Relaxed structures: Ca6MoO8

In Ca6MoO8, one Ca atom in 12 was replaced by Cu or In. All runs used one cell of 30 atoms, in which the atoms and the lattice relaxed.

Ca6MoO8 (I4/mmm), spin-polarized, relaxed in PBEsol:
{"group": "I4/mmm", "cell": {"a": 6.647, "c": 9.399}, "sites": [["Ca", "4c", 0, 0.5, 0], ["Ca", "8f", 0.25, 0.25, 0.25], ["Mo", "2a", 0, 0, 0], ["O", "4d", 0, 0.5, 0.25], ["O", "4e", 0, 0, 0.2191], ["O", "8h", 0.2192, 0.2192, 0]]}

Cu substituting for Ca in Ca6MoO8 (I4/mmm), 1 in 12, spin-polarized, relaxed in PBEsol:
{"group": "Pmmm", "cell": {"a": 6.641, "b": 6.687, "c": 9.238}, "sites": [["Ca", "8A", 0.2481, 0.2545, 0.2447], ["Ca", "1b", 0.5, 0, 0], ["Ca", "1d", 0.5, 0, 0.5], ["Ca", "1g", 0, 0.5, 0.5], ["Cu", "1e", 0, 0.5, 0], ["Mo", "1a", 0, 0, 0], ["Mo", "1h", 0.5, 0.5, 0.5], ["O", "2q", 0, 0, 0.2197], ["O", "2r", 0, 0.5, 0.242], ["O", "2s", 0.5, 0, 0.2494], ["O", "2t", 0.5, 0.5, 0.2776], ["O", "4y", 0.2166, 0.2049, 0], ["O", "4z", 0.2814, 0.2845, 0.5]]}

In substituting for Ca in Ca6MoO8 (I4/mmm), 1 in 12, spin-polarized, relaxed in PBEsol:
{"group": "Pmmm", "cell": {"a": 6.612, "b": 6.682, "c": 9.412}, "sites": [["Ca", "8A", 0.2506, 0.2517, 0.2511], ["Ca", "1b", 0.5, 0, 0], ["Ca", "1d", 0.5, 0, 0.5], ["Ca", "1g", 0, 0.5, 0.5], ["In", "1e", 0, 0.5, 0], ["Mo", "1a", 0, 0, 0], ["Mo", "1h", 0.5, 0.5, 0.5], ["O", "2q", 0, 0, 0.216], ["O", "2r", 0, 0.5, 0.2538], ["O", "2s", 0.5, 0, 0.2477], ["O", "2t", 0.5, 0.5, 0.2775], ["O", "4y", 0.2127, 0.2239, 0], ["O", "4z", 0.2791, 0.2787, 0.5]]}
